Relaxed structures: Ba2CaMoO6

In Ba2CaMoO6, one Ba atom in 6 was replaced by La or Lu. All runs used one cell of 30 atoms, in which the atoms and the lattice relaxed.

La substituting for Ba in Ba2CaMoO6 (I4/m), 1 in 6, spin-polarized, relaxed in r2SCAN:
30
Lattice="-5.8957 0.0293 -0.004 0.0294 -5.9078 -0.0343 -2.9538 3.0424 12.6075" pbc="T T T"
O -1.833 -1.361 0.163
O -3.07 -3.03 1.888
Ba -5.867 -2.899 2.059
Ba -2.931 0.064 2.144
O -5.718 0.16 2.272
O -1.253 -1.399 3.999
O -1.379 -4.595 4.147
Ca -2.917 -2.913 4.159
O -4.444 -1.233 4.241
Mo -5.882 0.043 4.194
O -4.568 -4.448 4.374
O -6.057 -0.086 6.121
Ba -5.865 -2.927 6.224
Ba -2.951 0.034 6.269
O -2.751 -2.721 6.503
O -4.097 1.446 8.228
O -4.51 -1.778 8.35
Mo -2.96 -2.904 8.391
Ca -5.944 0.047 8.397
O -7.315 1.912 8.424
O -7.825 -1.269 8.836
O -3.137 -3.236 10.317
Ba -5.888 -2.899 10.46
La -3.083 0.195 10.575
O -5.497 0.251 10.58
O -7.002 -1.402 12.319
O -7.543 1.2 12.338
O -4.204 -0.989 12.51
Mo -5.87 0.11 12.55
Ca -8.807 -2.824 12.56

La substituting for Ba in Ba2CaMoO6 (I4/m), 1 in 6, spin-polarized, relaxed in PBE:
30
Lattice="-5.9348 0.0161 -0.0143 0.0161 -5.9443 -0.0323 -2.9447 3.0499 12.6872" pbc="T T T"
O -1.85 -1.355 0.154
O -3.053 -3.063 1.865
Ba -5.913 -2.946 2.078
Ba -2.952 0.044 2.176
O -5.761 0.157 2.259
O -1.233 -1.45 4.012
O -1.433 -4.655 4.165
Ca -2.938 -2.941 4.2
O -4.439 -1.231 4.234
Mo -5.919 0.026 4.207
O -4.634 -4.456 4.382
O -6.092 -0.113 6.152
Ba -5.912 -2.949 6.253
Ba -2.972 0.026 6.29
O -2.788 -2.744 6.542
O -4.073 1.393 8.313
Mo -2.973 -2.924 8.447
O -4.564 -1.829 8.434
Ca -5.984 0.037 8.434
O -7.318 1.941 8.466
O -7.903 -1.261 8.891
O -3.133 -3.289 10.407
Ba -5.918 -2.926 10.519
La -3.138 0.232 10.564
O -5.561 0.233 10.662
O -7.52 1.145 12.421
O -6.943 -1.492 12.473
O -4.182 -0.954 12.549
Ca -8.842 -2.853 12.63
Mo -5.883 0.097 12.635
